Relaxed structures: NbS2

Shear strain was applied to NbS2 between [11-20] and [0001]. The strain is the decrease of the right angle between them, in hundredths of a radian. Only the atoms relaxed in the strained cells.

NbS2 (R3m), relaxed in optB86b-vdW (VASP):
{"group": "R3m", "cell": {"a": 3.32, "c": 18.097}, "sites": [["Nb", "3a", 0, 0, 0.0001], ["S", "3a", 0, 0, 0.5799], ["S", "3a", 0, 0, 0.7532]]}

NbS2 (R3m), +1.5% shear strain between [11-20] and [0001], relaxed in r2SCAN+D3(BJ) (our DFT code):
3
Lattice="1.6661 0.0126 2.8857 3.3321 0.0252 0 -1.6209 6.0488 0.9619" pbc="T T T"
Nb -1.621 6.047 0.962
S 3.322 1.58 1.924
S 1.721 4.523 2.886

NbS2 (R3m), +1.5% shear strain between [11-20] and [0001], relaxed in rVV10 (our DFT code):
3
Lattice="1.6864 0.0126 2.9209 3.3728 0.0253 0 -1.6407 6.0788 0.9736" pbc="T T T"
Nb 1.732 6.102 0.974
S 3.363 1.603 1.947
S 1.742 4.531 2.921

NbS2 (R3m), +1.5% shear strain between [11-20] and [0001], relaxed in optB86b-vdW (VASP):
3
Lattice="1.6603 0.0125 2.8757 3.3205 0.025 0 -1.6153 6.0207 0.9586" pbc="T T T"
Nb 1.705 6.044 0.959
S 3.31 1.595 1.917
S 1.715 4.48 2.876

NbS2 (R3m), +1.5% shear strain between [11-20] and [0001], relaxed in r2SCAN+D3(BJ)-ATM (our DFT code):
3
Lattice="1.6682 0.0127 2.8894 3.3364 0.0254 0 -1.623 6.1085 0.9631" pbc="T T T"
Nb -1.623 6.107 0.963
S 3.326 1.58 1.926
S 1.724 4.583 2.89

NbS2 (R3m), +1.5% shear strain between [11-20] and [0001], relaxed in HSE06+D3(BJ) (our DFT code):
3
Lattice="1.639 0.0121 2.8389 3.278 0.0242 0 -1.5946 5.8225 0.9463" pbc="T T T"
Nb 1.684 5.844 0.946
S 3.269 1.575 1.892
S 1.692 4.301 2.839

NbS2 (R3m), +3% shear strain between [11-20] and [0001], relaxed in r2SCAN+D3(BJ) (our DFT code):
3
Lattice="1.6661 0.0252 2.8857 3.3321 0.0503 0 -1.5758 6.0362 0.9619" pbc="T T T"
Nb -1.575 6.035 0.962
S 3.312 1.605 1.923
S 1.776 4.536 2.886

NbS2 (R3m), +3% shear strain between [11-20] and [0001], relaxed in rVV10 (our DFT code):
3
Lattice="1.6864 0.0253 2.9209 3.3728 0.0506 0 -1.595 6.0661 0.9736" pbc="T T T"
Nb 1.778 6.115 0.974
S 3.353 1.628 1.947
S 1.798 4.544 2.921

NbS2 (R3m), +3% shear strain between [11-20] and [0001], relaxed in optB86b-vdW (VASP):
3
Lattice="1.6603 0.025 2.8757 3.3205 0.0501 0 -1.5703 6.0082 0.9586" pbc="T T T"
Nb 1.75 6.057 0.959
S 3.3 1.62 1.917
S 1.77 4.493 2.876

NbS2 (R3m), +3% shear strain between [11-20] and [0001], relaxed in r2SCAN+D3(BJ)-ATM (our DFT code):
3
Lattice="1.6682 0.0254 2.8894 3.3364 0.0508 0 -1.5778 6.0958 0.9631" pbc="T T T"
Nb -1.577 6.095 0.963
S 3.316 1.605 1.926
S 1.779 4.596 2.89

NbS2 (R3m), +3% shear strain between [11-20] and [0001], relaxed in HSE06+D3(BJ) (our DFT code):
3
Lattice="1.639 0.0242 2.8389 3.278 0.0484 0 -1.5502 5.8104 0.9463" pbc="T T T"
Nb -1.55 5.808 0.946
S 3.26 1.599 1.892
S 1.746 4.313 2.84

NbS2 (R3m), +4.5% shear strain between [11-20] and [0001], relaxed in r2SCAN+D3(BJ) (our DFT code):
3
Lattice="1.6661 0.0377 2.8857 3.3321 0.0755 0 -1.5306 6.0237 0.9619" pbc="T T T"
Nb -1.53 6.022 0.962
S 3.302 1.629 1.923
S 1.831 4.549 2.887

NbS2 (R3m), +4.5% shear strain between [11-20] and [0001], relaxed in rVV10 (our DFT code):
3
Lattice="1.6864 0.0379 2.9209 3.3728 0.0759 0 -1.5493 6.0535 0.9736" pbc="T T T"
Nb -1.549 6.052 0.974
S 3.343 1.652 1.946
S 1.853 4.557 2.922

NbS2 (R3m), +4.5% shear strain between [11-20] and [0001], relaxed in optB86b-vdW (VASP):
3
Lattice="1.6603 0.0376 2.8757 3.3205 0.0751 0 -1.5253 5.9957 0.9586" pbc="T T T"
Nb 1.796 6.069 0.959
S 3.29 1.644 1.916
S 1.825 4.506 2.877

NbS2 (R3m), +4.5% shear strain between [11-20] and [0001], relaxed in r2SCAN+D3(BJ)-ATM (our DFT code):
3
Lattice="1.6682 0.0381 2.8894 3.3364 0.0762 0 -1.5326 6.0831 0.9631" pbc="T T T"
Nb -1.532 6.082 0.963
S 3.305 1.63 1.925
S 1.834 4.609 2.89

NbS2 (R3m), +4.5% shear strain between [11-20] and [0001], relaxed in HSE06+D3(BJ) (our DFT code):
3
Lattice="1.639 0.0363 2.8389 3.278 0.0727 0 -1.5058 5.7983 0.9463" pbc="T T T"
Nb -1.505 5.796 0.946
S 3.251 1.622 1.891
S 1.799 4.326 2.84

NbS2 (R3m), +4.5% shear strain between [11-20] and [0001], relaxed in optB88-vdW (SIESTA):
3
Lattice="1.6777 0.038 2.9059 3.3555 0.0761 0 -1.5413 6.0717 0.9686" pbc="T T T"
Nb -1.541 6.07 0.969
S 3.325 1.654 1.936
S 1.844 4.574 2.907
